Relaxed structures: TiN

In TiN, one N atom in 16 was replaced by H, C or S. All runs used one cell of 32 atoms, in which the atoms and the lattice relaxed.

H substituting for N in TiN (Fm-3m), 1 in 16, relaxed in r2SCAN (VASP):
{"group": "Im-3m", "cell": {"a": 8.472}, "sites": [["H", "2a", 0, 0, 0], ["N", "6b", 0, 0, 0.5], ["N", "24h", 0, 0.2503, 0.2503], ["Ti", "8c", 0.25, 0.25, 0.25], ["Ti", "12d", 0, 0.25, 0.5], ["Ti", "12e", 0, 0, 0.2536]]}

H substituting for N in TiN (Fm-3m), 1 in 16, relaxed in PBEsol (VASP):
{"group": "Im-3m", "cell": {"a": 8.407}, "sites": [["H", "2a", 0, 0, 0], ["N", "6b", 0, 0, 0.5], ["N", "24h", 0, 0.2499, 0.2499], ["Ti", "8c", 0.25, 0.25, 0.25], ["Ti", "12d", 0, 0.25, 0.5], ["Ti", "12e", 0, 0, 0.2556]]}

C substituting for N in TiN (Fm-3m), 1 in 16, relaxed in r2SCAN (VASP):
{"group": "Im-3m", "cell": {"a": 8.49}, "sites": [["C", "2a", 0, 0, 0], ["N", "6b", 0, 0, 0.5], ["N", "24h", 0, 0.2505, 0.2505], ["Ti", "8c", 0.25, 0.25, 0.25], ["Ti", "12d", 0, 0.25, 0.5], ["Ti", "12e", 0, 0, 0.2477]]}

S substituting for N in TiN (Fm-3m), 1 in 16, relaxed in r2SCAN (VASP):
{"group": "Im-3m", "cell": {"a": 8.587}, "sites": [["N", "6b", 0, 0, 0.5], ["N", "24h", 0, 0.2505, 0.2505], ["S", "2a", 0, 0, 0], ["Ti", "8c", 0.25, 0.25, 0.25], ["Ti", "12d", 0, 0.25, 0.5], ["Ti", "12e", 0, 0, 0.2722]]}
